Orthorhombic Na2AgBr3 from first principles

This crystal was derived from Na2AgCl3 (Immm) by replacing Cl by Br.

Our DFT code relaxed the cell in r2SCAN, with our DFT code's soft PAW datasets, plane waves to 500 eV, Gaussian smearing of 0.02 eV. That geometry also served for the hybrid HSE06 (our DFT code) and the hybrid HISS+SOC (our DFT code). A copy was also relaxed with PBEsol (our DFT code).

Computing times, on virtual CPUs of a shared AMD EPYC server
Method | k-points | One run
r2SCAN (our DFT code) | 7×7×7 | 46 s on 1 CPU
PBEsol (our DFT code) | 7×7×7 | 32 s on 1 CPU
r2SCAN+D4 (VASP) | 7×7×7 | not given
rMGGAC (VASP) | 7×7×7 | not given
HSE06 (our DFT code) | 4×4×4 | 50 s on 1 CPU
HISS+SOC (our DFT code) | 4×4×4 | 1.8 min on 4 CPUs
One run is the wall time to compute the 6-atom cell from scratch, at fixed geometry with those k-points, plus any analysis of its bands, orbitals and charges, which differs between methods.

The formation energy's elemental references include the Br2 molecule. HISS is a doubly range-separated hybrid on PBE, with exact exchange only at middle range.

data_Na2AgBr3
_symmetry_space_group_name_H-M 'Immm'
_symmetry_Int_Tables_number 71
_cell_length_a 4.181
_cell_length_b 5.887
_cell_length_c 12.446
_cell_angle_alpha 90
_cell_angle_beta 90
_cell_angle_gamma 90
loop_
_atom_site_label
_atom_site_fract_x
_atom_site_fract_y
_atom_site_fract_z
Na1 0 0 0.334
Br1 0 0.5 0
Br2 0.5 0 0.1627
Ag1 0 0 0

Na has 6 Br at 2.94 to 2.99 Å; Ag has 6 Br at 2.91 to 2.94 Å.

Property | Method and value
Band gap (eV) | r2SCAN gives 2.78, HSE06 gives 3.50, PBEsol gives 2.00, HISS+SOC gives 4.08
Formation energy (eV/atom) | r2SCAN gives −1.441, PBEsol gives −1.236
Volume per atom (Å³) | r2SCAN gives 25.53, PBEsol gives 24.81
Mean static permittivity | r2SCAN gives 8.2, PBEsol gives 9.4
Bulk modulus (GPa) | PBEsol gives 29
Harmonic-mean electron mass (m_e) | r2SCAN gives 0.316, PBEsol gives 0.277

In r2SCAN the gap is indirect; the valence edge is mainly Br p and Ag d; the conduction edge is mainly Ag s, Na s and Br s. Local-orbital PBEsol in the program CP2K has no result, as its relaxation didn't settle in 14 steps.

At 0 K, r2SCAN finds no imaginary vibration at the zone centre.